Tetragonal Ca2ZrHfO6 from first principles

Ca2ZrHfO6 was built from Pb2ZrTiO6 (P4/mmm; itself made from PbTiO3 by substitution) by replacing Ti by Hf, then replacing Pb by Ca.

The geometry is from PBE (our DFT code, 420 eV cutoff) under symmetry constraints. Single-point runs followed with the hybrid HSEsol (our DFT code). Values from the machine-learned potential MACE-MPA-0 follow a separate relaxation.

Computing times, on virtual CPUs of a shared Intel Xeon (Granite Rapids) server
Method | k-points | One run
PBE (our DFT code) | 6×6×3 | 17 s on 1 CPU
HSEsol (our DFT code) | 4×4×2 | 3.3 min on 1 CPU
MACE-MPA-0 | n/a | under 1 s on 1 CPU
One run is the wall time to compute the 10-atom cell from scratch, at fixed geometry with those k-points, plus any analysis of its bands, orbitals and charges, which differs between methods.

A machine-learned potential finds that this structure, once disturbed, distorts and gains at least 168 meV per atom.

data_Ca2ZrHfO6
_symmetry_space_group_name_H-M 'P4/mmm'
_symmetry_Int_Tables_number 123
_cell_length_a 4.125
_cell_length_b 4.125
_cell_length_c 8.251
_cell_angle_alpha 90
_cell_angle_beta 90
_cell_angle_gamma 90
loop_
_atom_site_label
_atom_site_fract_x
_atom_site_fract_y
_atom_site_fract_z
O1 0 0.5 0
O2 0.5 0.5 0.2491
O3 0 0.5 0.5
Hf1 0.5 0.5 0
Zr1 0.5 0.5 0.5
Ca1 0 0 0.2491

Hf has 6 O at 2.06 Å; Zr has 6 O at 2.06 to 2.07 Å.

At 0 K, PBE finds it unstable, with imaginary vibration at the zone centre (down to 165i cm⁻¹).

Property | PBE | HSEsol | MACE-MPA-0
Band gap (eV) | 3.44 | 4.91 | n/a
Formation energy (eV/atom) | −3.144 | n/a | −3.313
Volume per atom (Å³) | 14.04 | n/a | 14.11
Harmonic-mean electron mass (m_e) | 0.529 | n/a | n/a
Highest TO phonon at Γ (cm⁻¹) | 800 | n/a | 828

In PBE the gap is indirect; the valence edge is mainly O p; the conduction edge is mainly Zr d and Ca d. mBJ in the program VASP has no result, as it failed a test of convergence.